Monoclinic Sn8Ge4Pb3Si from first principles

This crystal was modelled from Sn2GeSi (R-3m; itself made from Ge by substitution) by replacing 75% of the Si by Pb in an ordered pattern.

Method
Structure relaxed by PBEsol in the program VASP. Relaxed separately: the machine-learned potential PET-OMat-S and r2SCAN (GPAW).

Computing times, on virtual CPUs of a shared Intel Xeon server
Method | k-points | One run
PBEsol (VASP) | 8×5×3 | not given
r2SCAN (GPAW) | 8×5×3 | 12 min on 8 CPUs
PET-OMat-S | n/a | under 1 s on 1 CPU
One run is the wall time to compute the 16-atom cell from scratch, at fixed geometry with those k-points, plus any analysis of its bands, orbitals and charges, which differs between methods.

The density of states is a broadened average over interpolated bands, and can be 20% or more from the value at the Fermi level itself.

Properties
Formation energy (eV/atom): PBEsol gives 0.142, PET-OMat-S gives 0.138
Volume per atom (Å³): PBEsol gives 31.75, PET-OMat-S gives 33.44, r2SCAN gives 31.94
Density of states within 0.4 eV of E_F (states/eV per atom): PBEsol gives 0.16, r2SCAN gives 0.12

It has no band gap in PBEsol, and the states at the Fermi level are mainly Sn p and Pb p.

Stability
At 0 K, PET-OMat-S finds a vibration that is very soft or unstable. In PBEsol it is unstable against its elements.

Structure
The crystal is monoclinic, Pm (No. 6), with a = 7.765 Å, b = 4.457 Å, c = 14.891 Å, β = 99.7°. Its sites are Pb 1a (0.868, 0, 0.5335), 1b (0.319, 1/2, 0.5299), 1b (0.648, 1/2, 0.4607); Si 1a (0.155, 0, 0.4594); Ge 1b (0.909, 1/2, 0.2188), 1a (0.402, 0, 0.2164), 1b (0.096, 1/2, 0.7871), 1a (0.595, 0, 0.7831); Sn 1a (0.092, 0, 0.2796), 1b (0.589, 1/2, 0.2663), 1b (0.848, 1/2, 0.0377), 1a (0.345, 0, 0.0362), 1b (0.156, 1/2, 0.9663), 1a (0.656, 0, 0.9654), 1a (0.914, 0, 0.7307), 1b (0.407, 1/2, 0.7289).